Relaxed structures: MnTe

Biaxial strain was applied to MnTe in the (0001) plane. Positive strain is tensile. The atoms and the rest of the lattice relaxed, so that the only stress is the imposed one.

MnTe (P63/mmc), spin-polarized, relaxed in AM05 (VASP):
{"group": "P6_3/mmc", "cell": {"a": 3.986, "c": 6.23}, "sites": [["Mn", "2a", 0, 0, 0], ["Te", "2c", "1/3", "2/3", 0.25]]}

MnTe (P63/mmc), -1% biaxial strain in the (0001) plane, spin-polarized, relaxed in PBEsol (GPAW) (doubtful):
{"group": "P6_3/mmc", "cell": {"a": 3.931, "c": 6.237}, "sites": [["Mn", "2a", 0, 0, 0], ["Te", "2c", "1/3", "2/3", 0.25]]}

MnTe (P63/mmc), -1% biaxial strain in the (0001) plane, spin-polarized, relaxed in AM05 (VASP):
{"group": "P6_3/mmc", "cell": {"a": 3.946, "c": 6.278}, "sites": [["Mn", "2a", 0, 0, 0], ["Te", "2c", "1/3", "2/3", 0.25]]}

MnTe (P63/mmc), +1% biaxial strain in the (0001) plane, spin-polarized, relaxed in PBEsol (GPAW) (doubtful):
{"group": "P6_3/mmc", "cell": {"a": 4.011, "c": 6.139}, "sites": [["Mn", "2a", 0, 0, 0], ["Te", "2c", "1/3", "2/3", 0.25]]}

MnTe (P63/mmc), +1% biaxial strain in the (0001) plane, spin-polarized, relaxed in AM05 (VASP):
{"group": "P6_3/mmc", "cell": {"a": 4.025, "c": 6.181}, "sites": [["Mn", "2a", 0, 0, 0], ["Te", "2c", "1/3", "2/3", 0.25]]}

MnTe (P63/mmc), +2% biaxial strain in the (0001) plane, spin-polarized, relaxed in PBEsol (GPAW) (doubtful):
{"group": "P6_3/mmc", "cell": {"a": 4.05, "c": 6.09}, "sites": [["Mn", "2a", 0, 0, 0], ["Te", "2c", "1/3", "2/3", 0.25]]}

MnTe (P63/mmc), +2% biaxial strain in the (0001) plane, spin-polarized, relaxed in AM05 (VASP):
{"group": "P6_3/mmc", "cell": {"a": 4.065, "c": 6.133}, "sites": [["Mn", "2a", 0, 0, 0], ["Te", "2c", "1/3", "2/3", 0.25]]}

MnTe (P63/mmc), +2% biaxial strain in the (0001) plane, other dimensions held, spin-polarized, relaxed in PBEsol (GPAW) (doubtful):
{"group": "P6_3/mmc", "cell": {"a": 4.05, "c": 6.19}, "sites": [["Mn", "2a", 0, 0, 0], ["Te", "2c", "1/3", "2/3", 0.25]]}

MnTe (P63/mmc), +2% biaxial strain in the (0001) plane, other dimensions held, spin-polarized, relaxed in AM05 (VASP):
{"group": "P6_3/mmc", "cell": {"a": 4.065, "c": 6.232}, "sites": [["Mn", "2a", 0, 0, 0], ["Te", "2c", "1/3", "2/3", 0.25]]}
